Relaxed structures: NiPS3

Biaxial strain was applied to NiPS3 in the (001) plane. Positive strain is tensile. Indices refer to the conventional cell of the ordered crystal (C2/m). The atoms and the rest of the lattice relaxed, so that the only stress is the imposed one.

NiPS3 (C2/m), +2% biaxial strain in the (001) plane, spin-polarized, relaxed in PBE+D3(BJ) (VASP):
{"group": "C2/m", "cell": {"a": 5.862, "b": 10.157, "c": 6.407, "beta": 107.48}, "sites": [["Ni", "4g", 0, 0.3329, 0], ["P", "4i", 0.0593, 0, 0.1776], ["S", "4i", 0.2366, 0.5, 0.2425], ["S", "8j", 0.2479, 0.3283, 0.7567]]}

NiPS3 (C2/m), +3% biaxial strain in the (001) plane, spin-polarized, relaxed in PBE+D3(BJ) (VASP):
{"group": "C2/m", "cell": {"a": 5.919, "b": 10.257, "c": 6.388, "beta": 107.7}, "sites": [["Ni", "4g", 0, 0.3329, 0], ["P", "4i", 0.0595, 0, 0.1781], ["S", "4i", 0.2382, 0.5, 0.2418], ["S", "8j", 0.2491, 0.3292, 0.7572]]}

NiPS3 (C2/m), +3% biaxial strain in the (001) plane, other dimensions held, spin-polarized, relaxed in PBE+D3(BJ) (VASP):
{"group": "C2/m", "cell": {"a": 5.92, "b": 10.257, "c": 6.456, "beta": 107.56}, "sites": [["Ni", "4g", 0, 0.3329, 0], ["P", "4i", 0.0589, 0, 0.1762], ["S", "4i", 0.238, 0.5, 0.24], ["S", "8j", 0.2497, 0.3293, 0.7594]]}
